Relaxed structures: Ba2CaS3

Films of Ba2CaS3 were cut with (001), (010) or (100) faces. Each has the bulk's composition, and bare surfaces. Indices refer to the conventional cell of the ordered crystal (Immm). The in-plane lattice was held at the bulk's, and all atoms relaxed.

The (001) surface of Ba2CaS3 (Immm), 13.0 Å film, relaxed in HSE06 (VASP):
12
Lattice="6.2365 0 0 0 4.3374 0 0 0 23.8681" pbc="T T F"
Ba 0 0 6.573
S 3.118 0 6.735
Ca 3.118 2.169 8.546
S 0 2.169 8.596
S 3.118 0 10.671
Ba 0 0 10.888
Ba 3.118 2.169 12.981
S 0 2.169 13.197
Ca 0 0 15.322
S 3.118 0 15.272
S 0 2.169 17.133
Ba 3.118 2.169 17.295

The (001) surface of Ba2CaS3 (Immm), 13.0 Å film, relaxed in PBEsol (GPAW):
12
Lattice="6.1851 0 0 0 4.3001 0 0 0 23.8681" pbc="T T F"
Ba 0 0 6.603
S 3.093 0 6.803
S 0 2.15 8.626
Ca 3.093 2.15 8.59
S 3.093 0 10.675
Ba 0 0 10.899
Ba 3.093 2.15 12.969
S 0 2.15 13.193
S 3.093 0 15.242
Ca 0 0 15.278
S 0 2.15 17.065
Ba 3.093 2.15 17.265

The (001) surface of Ba2CaS3 (Immm), 13.0 Å film, relaxed in r2SCAN (VASP):
12
Lattice="6.2485 0 0 0 4.344 0 0 0 23.8681" pbc="T T F"
Ba 0 0 6.547
S 3.124 0 6.732
Ca 3.124 2.172 8.545
S 0 2.172 8.587
S 3.124 0 10.659
Ba 0 0 10.884
Ba 3.124 2.172 12.984
S 0 2.172 13.209
Ca 0 0 15.324
S 3.124 0 15.281
S 0 2.172 17.136
Ba 3.124 2.172 17.321

The (010) surface of Ba2CaS3 (Immm), 12.3 Å film, relaxed in HSE06 (VASP):
24
Lattice="13.1467 0 0 0 4.3374 0 0 0 22.2481" pbc="T T F"
Ba 2.264 2.169 6.427
Ba 10.883 2.169 6.427
S 0 0 6.531
S 4.604 0 6.512
S 8.543 0 6.512
Ca 6.573 2.169 6.767
Ca 0 0 9.447
S 2.003 2.169 9.491
S 11.144 2.169 9.491
Ba 4.357 0 9.606
Ba 8.789 0 9.606
S 6.573 2.169 9.661
S 0 0 12.587
Ba 2.216 2.169 12.642
Ba 10.931 2.169 12.642
S 4.571 0 12.757
S 8.576 0 12.757
Ca 6.573 2.169 12.801
Ca 0 0 15.481
S 1.969 2.169 15.736
S 6.573 2.169 15.717
S 11.177 2.169 15.736
Ba 4.31 0 15.821
Ba 8.837 0 15.821

The (010) surface of Ba2CaS3 (Immm), 12.3 Å film, relaxed in PBEsol (GPAW):
24
Lattice="13.0259 0 0 0 4.3001 0 0 0 22.2481" pbc="T T F"
Ba 2.249 2.15 6.456
Ba 10.777 2.15 6.456
S 0 0 6.583
S 4.574 0 6.559
S 8.452 0 6.559
Ca 6.513 2.15 6.822
Ca 0 0 9.464
S 1.975 2.15 9.496
S 11.051 2.15 9.496
Ba 4.307 0 9.626
Ba 8.719 0 9.626
S 6.513 2.15 9.692
S 0 0 12.556
Ba 2.206 2.15 12.622
Ba 10.82 2.15 12.622
S 4.538 0 12.753
S 8.488 0 12.753
Ca 6.513 2.15 12.784
Ca 0 0 15.426
S 1.939 2.15 15.689
S 6.513 2.15 15.665
S 11.087 2.15 15.689
Ba 4.264 0 15.792
Ba 8.762 0 15.792

The (010) surface of Ba2CaS3 (Immm), 12.3 Å film, relaxed in r2SCAN (VASP):
24
Lattice="13.1788 0 0 0 4.344 0 0 0 22.2481" pbc="T T F"
Ba 2.273 2.172 6.409
Ba 10.906 2.172 6.409
S 0 0 6.527
S 4.624 0 6.509
S 8.555 0 6.509
Ca 6.589 2.172 6.768
Ca 0 0 9.443
S 2 2.172 9.483
S 11.178 2.172 9.483
Ba 4.363 0 9.609
Ba 8.816 0 9.609
S 6.589 2.172 9.668
S 0 0 12.58
Ba 2.227 2.172 12.639
Ba 10.952 2.172 12.639
S 4.589 0 12.765
S 8.59 0 12.765
Ca 6.589 2.172 12.806
Ca 0 0 15.48
S 1.966 2.172 15.739
S 6.589 2.172 15.721
S 11.213 2.172 15.739
Ba 4.317 0 15.839
Ba 8.862 0 15.839

The (100) surface of Ba2CaS3 (Immm), 8.6 Å film, relaxed in PBEsol (GPAW):
24
Lattice="13.0259 0 0 0 6.1851 0 0 0 19.4328" pbc="T T F"
S 6.513 0 6.46
Ba 2.198 3.093 6.506
Ba 10.828 3.093 6.506
S 2.01 0 6.677
S 11.016 0 6.677
Ca 6.513 3.093 6.851
Ca 0 0 8.497
S 0 3.093 8.51
Ba 4.361 0 8.564
Ba 8.665 0 8.564
S 4.475 3.093 8.55
S 8.551 3.093 8.55
S 2.038 0 10.883
S 6.513 0 10.922
S 10.988 0 10.883
Ba 2.152 3.093 10.869
Ca 6.513 3.093 10.936
Ba 10.874 3.093 10.869
Ca 0 0 12.582
S 4.503 3.093 12.756
S 8.523 3.093 12.756
Ba 4.315 0 12.927
Ba 8.711 0 12.927
S 0 3.093 12.972
